Relaxed structures: CoNiAl5

In CoNiAl5, every Ni atom was replaced by Cu, Ag, Ir or Pt. Each began in the structure of CoNiAl5, and the atoms and the lattice relaxed within its symmetry.

CoNiAl5 (Cm), relaxed in PBE (CP2K):
{"group": "Cm", "cell": {"a": 8.74, "b": 2.787, "c": 7.985, "beta": 92.88}, "sites": [["Al", "2a", 0.1514, 0, 0.5568], ["Al", "2a", 0.1881, 0.5, 0.8807], ["Al", "2a", 0.2925, 0, 0.1422], ["Al", "2a", 0.3815, 0.5, 0.4133], ["Al", "2a", 0.4187, 0, 0.7319], ["Co", "2a", 0.4768, 0.5, 0.9876], ["Ni", "2a", 0.091, 0.5, 0.2875]]}

CoCuAl5 (Cm), relaxed in PBE (CP2K):
{"group": "Cm", "cell": {"a": 8.824, "b": 2.809, "c": 8.104, "beta": 92.95}, "sites": [["Al", "2a", 0.1472, 0, 0.5675], ["Al", "2a", 0.1901, 0.5, 0.8837], ["Al", "2a", 0.304, 0, 0.1397], ["Al", "2a", 0.3748, 0.5, 0.4209], ["Al", "2a", 0.4184, 0, 0.735], ["Co", "2a", 0.4796, 0.5, 0.9825], ["Cu", "2a", 0.0859, 0.5, 0.2708]]}

CoAgAl5 (Cm), relaxed in PBE (CP2K):
{"group": "Cm", "cell": {"a": 9.159, "b": 2.832, "c": 8.28, "beta": 91.92}, "sites": [["Ag", "2a", 0.0953, 0.5, 0.2644], ["Al", "2a", 0.1431, 0, 0.5826], ["Al", "2a", 0.1836, 0.5, 0.8902], ["Al", "2a", 0.3232, 0, 0.1361], ["Al", "2a", 0.3724, 0.5, 0.4313], ["Al", "2a", 0.4115, 0, 0.7317], ["Co", "2a", 0.4709, 0.5, 0.9637]]}

CoIrAl5 (Cm), unstable to distortion according to a learned potential, relaxed in PBE (CP2K):
{"group": "Cm", "cell": {"a": 8.738, "b": 2.854, "c": 8.064, "beta": 93.57}, "sites": [["Al", "2a", 0.1493, 0, 0.5606], ["Al", "2a", 0.1869, 0.5, 0.8819], ["Al", "2a", 0.2989, 0, 0.1407], ["Al", "2a", 0.3791, 0.5, 0.4145], ["Al", "2a", 0.4168, 0, 0.7313], ["Co", "2a", 0.4739, 0.5, 0.9819], ["Ir", "2a", 0.0952, 0.5, 0.2892]]}

CoPtAl5 (Cm), relaxed in PBE (CP2K):
{"group": "Cm", "cell": {"a": 8.837, "b": 2.821, "c": 8.163, "beta": 93.43}, "sites": [["Al", "2a", 0.1465, 0, 0.5692], ["Al", "2a", 0.1872, 0.5, 0.8819], ["Al", "2a", 0.3055, 0, 0.1376], ["Al", "2a", 0.3761, 0.5, 0.4226], ["Al", "2a", 0.4175, 0, 0.7279], ["Co", "2a", 0.4731, 0.5, 0.9741], ["Pt", "2a", 0.094, 0.5, 0.2867]]}

CoPtAl5 (Cm), held on the lattice of CoNiAl5, relaxed in PBEsol (VASP):
{"group": "Cm", "cell": {"a": 8.711, "b": 2.777, "c": 7.888, "beta": 92.36}, "sites": [["Al", "2a", 0.146, 0, 0.5696], ["Al", "2a", 0.1865, 0.5, 0.8815], ["Al", "2a", 0.3065, 0, 0.1377], ["Al", "2a", 0.376, 0.5, 0.424], ["Al", "2a", 0.4171, 0, 0.7283], ["Co", "2a", 0.4747, 0.5, 0.9754], ["Pt", "2a", 0.0933, 0.5, 0.2835]]}

CoPtAl5 (Cm), held on the lattice of CoNiAl5, relaxed in PBE (CP2K):
{"group": "Cm", "cell": {"a": 8.74, "b": 2.787, "c": 7.986, "beta": 92.88}, "sites": [["Al", "2a", 0.1458, 0, 0.5707], ["Al", "2a", 0.1884, 0.5, 0.8798], ["Al", "2a", 0.3048, 0, 0.1371], ["Al", "2a", 0.3749, 0.5, 0.4244], ["Al", "2a", 0.418, 0, 0.7273], ["Co", "2a", 0.4754, 0.5, 0.9755], ["Pt", "2a", 0.0926, 0.5, 0.2852]]}
